Computed properties of K3BN2 (P42/mnm)

K3BN2 was derived from Li3BN2 (P42/mnm) by replacing Li by K.

How was it computed?
The geometry is from PBEsol (VASP, 520 eV cutoff) under symmetry constraints. Single-point runs followed with the hybrid HSE06@PBE (GPAW). Values from the machine-learned potential SevenNet-0 follow a separate relaxation.

Computing times, on virtual CPUs of a shared AMD EPYC server
Method | k-points | One run
PBEsol (VASP) | 4×4×4 | not given
HSE06@PBE (GPAW) | 2×2×2 | 97 s on 4 CPUs
SevenNet-0 | n/a | under 1 s on 1 CPU
One run is the wall time to compute the 12-atom cell from scratch, at fixed geometry with those k-points, plus any analysis of its bands, orbitals and charges, which differs between methods.

A machine-learned potential finds that this structure, once disturbed, distorts and gains at least 19 meV per atom.

Where are the atoms?
{"space_group": "P42/mnm (No. 136)", "abc_angstrom": [5.853, 5.853, 6.77], "angles": [90, 90, 90], "sites": [["K", "4d", 0, 0.5, 0.25], ["K", "2b", 0, 0, 0.5], ["B", "2a", 0, 0, 0], ["N", "4f", 0.1646, 0.1646, 0]]}

What does the calculation predict?
Property | Method and value
Band gap (eV) | PBEsol gives 1.31, HSE06@PBE gives 2.46
Formation energy (eV/atom) | PBEsol gives −0.436, SevenNet-0 gives −0.431
Volume per atom (Å³) | PBEsol gives 19.33, SevenNet-0 gives 20.23
Mean static permittivity | PBEsol gives 15.5
Harmonic-mean electron mass (m_e) | PBEsol gives 0.452
Harmonic-mean hole mass (m_e) | PBEsol gives 3.98
Long-wavelength refractive index | PBEsol gives 1.83
Highest TO phonon at Γ (cm⁻¹) | PBEsol gives 1579, SevenNet-0 gives 1530

In PBEsol the gap is direct; the valence edge is mainly N p; the conduction edge is mainly K s and N s.

What is known of its stability?
At 0 K, PBEsol finds almost no stiffness against one strain, though local-orbital optB88-vdW in the program CP2K finds no imaginary vibration at the zone centre.